Crystal record: TiHf3SSe7 (P3m1)

This crystal was derived from TiSn3SSe7 (P3m1; itself made from SnSe2 by substitution) by replacing Sn by Hf.

Structure relaxed by r2SCAN+D3(BJ) in our DFT code. Also run on that structure: TASK (VASP). Relaxed separately: the hybrid HSE06+D3(BJ) (VASP) and rVV10 (our DFT code).

Computing times, on virtual CPUs of a shared AMD EPYC server
Method | k-points | One run
r2SCAN+D3(BJ) (our DFT code) | 9×9×1 | 66 s on 1 CPU
rVV10 (our DFT code) | 9×9×1 | 46 s on 1 CPU
SCAN (GPAW) | 9×9×1 | not given
TASK (VASP) | 9×9×1 | not given
HSEsol (VASP) | 5×5×1 | not given
HSE06+D3(BJ) (VASP) | 4×4×1 | not given
PBEsol+DMFT (w2dynamics) | 10×10×2 | not given
One run is the wall time to compute the 12-atom cell from scratch, at fixed geometry with those k-points, plus any analysis of its bands, orbitals and charges, which differs between methods. Semilocal runs correct the energies, forces and stresses of HSE06+D3(BJ) (VASP) for a coarse k-mesh, and a single run's time leaves them out. DMFT's k-points and times are for primitive cells, which can have fewer atoms, and one run covers its bands and all the iterations of its loop.

The formation energy's elemental references include the S8 molecule. HSE06+D3(BJ) (VASP): In tests on layered crystals, this functional made a layer's own lattice about 1% too small, and put the layers about 3% too close. TASK is a meta-GGA for band gaps, whose exchange depends strongly on the kinetic energy density, with LDA correlation. The HSE06+D3(BJ) k-mesh is coarse, which can put its gap about 0.05 eV off.

The crystal is trigonal (P3m1). Its primitive cell in POSCAR format:
TiHf3SSe7
1.0
3.6904 0 0
-1.8452 3.196 0
0 0 24.4813
S Ti Se Hf
1 1 7 3
Direct
0 0 0.4355
0.3333 0.6667 0.2524
0 0 0.1929
0.6667 0.3333 0.0686
0.6667 0.3333 0.3119
0 0 0.684
0.6667 0.3333 0.5576
0 0 0.9393
0.6667 0.3333 0.8133
0.3333 0.6667 0.0039
0.3333 0.6667 0.492
0.3333 0.6667 0.7486

At 0 K, r2SCAN+D3(BJ) finds no imaginary vibration at the zone centre.

Band gap (eV): r2SCAN+D3(BJ) gives 0.24, HSE06+D3(BJ) gives 0.51, rVV10 gives 0.03, TASK gives 0.54
Formation energy (eV/atom): r2SCAN+D3(BJ) gives −1.520, HSE06+D3(BJ) gives −1.507, rVV10 gives −1.269
Volume per atom (Å³): r2SCAN+D3(BJ) gives 24.06, HSE06+D3(BJ) gives 22.40, rVV10 gives 24.62
Bulk modulus (GPa): rVV10 gives 36
Shear modulus (GPa): rVV10 gives 23
Highest phonon at Γ (cm⁻¹): r2SCAN+D3(BJ) gives 313, rVV10 gives 295

Dynamical mean-field theory (PBEsol+DMFT in w2dynamics; U = 3.7 eV and J = 0.57 eV on Ti d; a static U of 3 eV on S p and 3 eV on Se p) describes the paramagnet at 600 K. Such results depend on U and J, and some true Mott insulators stay metals. The paramagnet is a semimetal, or has a gap too narrow to survive at this temperature. It has no large unscreened d moment.